Relaxed structures: PdSO4

In PdSO4, one S atom in 8 was replaced by V or Te. All runs used one cell of 48 atoms, in which the atoms and the lattice relaxed.

V substituting for S in PdSO4 (C2/c), 1 in 8, spin-polarized, relaxed in PBEsol:
{"group": "C2", "cell": {"a": 14.953, "b": 12.497, "c": 9.763, "beta": 129.32}, "sites": [["O", "4c", 0.0628, 0.1605, 0.9398], ["O", "4c", 0.0642, 0.655, 0.9589], ["O", "4c", 0.066, 0.3519, 0.4631], ["O", "4c", 0.066, 0.8442, 0.4621], ["O", "4c", 0.0858, 0.4862, 0.657], ["O", "4c", 0.0865, 0.977, 0.6578], ["O", "4c", 0.0879, 0.5219, 0.1562], ["O", "4c", 0.098, 0.9994, 0.1791], ["O", "4c", 0.1596, 0.2254, 0.3429], ["O", "4c", 0.1623, 0.7718, 0.8456], ["O", "4c", 0.1648, 0.7297, 0.3438], ["O", "4c", 0.1654, 0.2761, 0.8373], ["O", "4c", 0.1834, 0.097, 0.5454], ["O", "4c", 0.1835, 0.9095, 0.0364], ["O", "4c", 0.1848, 0.403, 0.0393], ["O", "4c", 0.1867, 0.5922, 0.5338], ["Pd", "4c", 0.0015, 0.7507, 0.2504], ["Pd", "4c", 0.0027, 0.2522, 0.7444], ["Pd", "4c", 0.2492, 0.497, 0.7431], ["Pd", "4c", 0.2495, 0.9996, 0.7522], ["S", "2a", 0, 0.5899, 0], ["S", "2b", 0, 0.4181, 0.5], ["S", "2b", 0, 0.9092, 0.5], ["S", "4c", 0.248, 0.1598, 0.5023], ["S", "4c", 0.2486, 0.8412, 0.0009], ["V", "2a", 0, 0.0805, 0]]}

Te substituting for S in PdSO4 (C2/c), 1 in 8, relaxed in PBEsol:
{"group": "C2", "cell": {"a": 14.757, "b": 12.939, "c": 9.555, "beta": 128.66}, "sites": [["O", "4c", 0.0614, 0.6561, 0.9513], ["O", "4c", 0.0658, 0.3513, 0.4594], ["O", "4c", 0.0692, 0.8483, 0.4651], ["O", "4c", 0.0844, 0.9763, 0.6609], ["O", "4c", 0.0863, 0.4809, 0.6579], ["O", "4c", 0.0869, 0.1571, 0.9549], ["O", "4c", 0.0898, 0.5272, 0.1556], ["O", "4c", 0.0976, 0.9963, 0.1978], ["O", "4c", 0.1516, 0.2149, 0.3301], ["O", "4c", 0.1592, 0.7774, 0.8435], ["O", "4c", 0.1688, 0.2797, 0.8348], ["O", "4c", 0.1717, 0.731, 0.354], ["O", "4c", 0.1795, 0.9069, 0.0422], ["O", "4c", 0.1815, 0.0992, 0.5503], ["O", "4c", 0.1872, 0.4046, 0.0372], ["O", "4c", 0.1872, 0.5921, 0.533], ["Pd", "4c", 0.0059, 0.7533, 0.2559], ["Pd", "4c", 0.0078, 0.2507, 0.7474], ["Pd", "4c", 0.248, 0.002, 0.7562], ["Pd", "4c", 0.248, 0.4936, 0.7364], ["S", "2a", 0, 0.5931, 0], ["S", "2b", 0, 0.4148, 0.5], ["S", "2b", 0, 0.9109, 0.5], ["S", "4c", 0.2442, 0.1577, 0.4993], ["S", "4c", 0.2455, 0.843, 0.0024], ["Te", "2a", 0, 0.0819, 0]]}

Te substituting for S in PdSO4 (C2/c), 1 in 8, relaxed in r2SCAN (doubtful: it relaxed to a cell whose proportions differ from the given one's by over 8%):
{"group": "C2", "cell": {"a": 15.078, "b": 12.189, "c": 9.895, "beta": 129.6}, "sites": [["O", "4c", 0.0609, 0.9084, 0.4566], ["O", "4c", 0.0649, 0.5995, 0.9639], ["O", "4c", 0.0683, 0.0971, 0.9697], ["O", "4c", 0.083, 0.2326, 0.1576], ["O", "4c", 0.0852, 0.4087, 0.4631], ["O", "4c", 0.0853, 0.7366, 0.1546], ["O", "4c", 0.0884, 0.7719, 0.6527], ["O", "4c", 0.0972, 0.239, 0.6943], ["O", "4c", 0.1545, 0.4701, 0.8345], ["O", "4c", 0.1605, 0.0227, 0.3462], ["O", "4c", 0.1701, 0.5234, 0.3392], ["O", "4c", 0.1722, 0.9869, 0.8555], ["O", "4c", 0.1808, 0.1586, 0.5389], ["O", "4c", 0.1824, 0.3479, 0.0452], ["O", "4c", 0.187, 0.8396, 0.0265], ["O", "4c", 0.1878, 0.6573, 0.5314], ["Pd", "4c", 0.0057, 0.0041, 0.7557], ["Pd", "4c", 0.0075, 0.5002, 0.2481], ["Pd", "4c", 0.2472, 0.7424, 0.2351], ["Pd", "4c", 0.2481, 0.2527, 0.2565], ["S", "2a", 0, 0.1638, 0], ["S", "2a", 0, 0.6671, 0], ["S", "2b", 0, 0.8412, 0.5], ["S", "4c", 0.245, 0.41, 0], ["S", "4c", 0.2456, 0.091, 0.5026], ["Te", "2b", 0, 0.3268, 0.5]]}
